Computed properties of Dy2CF2 (P-3m1)

This crystal was derived from Gd2CF2 (P-3m1) by replacing Gd by Dy.

Method
The geometry is from PBEsol (VASP, 520 eV cutoff) under symmetry constraints. Single-point runs followed with all-electron WC (Elk). Values from the machine-learned potential SevenNet-l3i5 follow a separate relaxation.

Computing times, on virtual CPUs of a shared AMD EPYC server
Method | k-points | One run
PBEsol (VASP) | 11×11×5 | not given
WC (Elk) | 11×11×5 | 19 min on 8 CPUs
HSE06 (VASP) | 6×6×3 | not given
SevenNet-l3i5 | n/a | under 1 s on 1 CPU
One run is the wall time to compute the 5-atom cell from scratch, at fixed geometry with those k-points, plus any analysis of its bands, orbitals and charges, which differs between methods.

The formation energy's elemental references include diamond-cubic C. PBEsol: Without U the 4f levels lie too near the Fermi level. WC: The open 4f shell is treated as ordinary bands, which puts it at or too near the Fermi level, so gaps aren't realistic. The density of states is a broadened average over interpolated bands, and can be 20% or more from the value at the Fermi level itself. Bulk Dy2CF2 was computed with parallel spins. At its relaxed geometry under PBEsol, one antiparallel start ends within 15 meV per magnetic atom, so the true order is left open.

Structure
The crystal is trigonal (P-3m1). Its primitive cell in extended XYZ format, in Å:
5
Lattice="3.6173 0 0 -1.8086 3.1327 0 0 0 6.422" pbc="T T T"
C 0 0 0
F 0 2.088 3.963
F 1.809 1.044 2.459
Dy 0 2.088 1.369
Dy 1.809 1.044 5.053

Stability
At 0 K, SevenNet-l3i5 finds no imaginary vibration in a supercell of 40 atoms.

Properties
Property | PBEsol | SevenNet-l3i5 | WC
Formation energy (eV/atom) | −2.366 | −2.478 | n/a
Spin moment per atom (μB) | 2.00 | n/a | 2.00
Volume per atom (Å³) | 14.55 | 14.96 | n/a
Bulk modulus (GPa) | n/a | 110 | n/a
Density of states at E_F (states/eV per atom) | 2.38 | n/a | 2.14

It has no band gap in PBEsol, and the states at the Fermi level are mainly Dy f.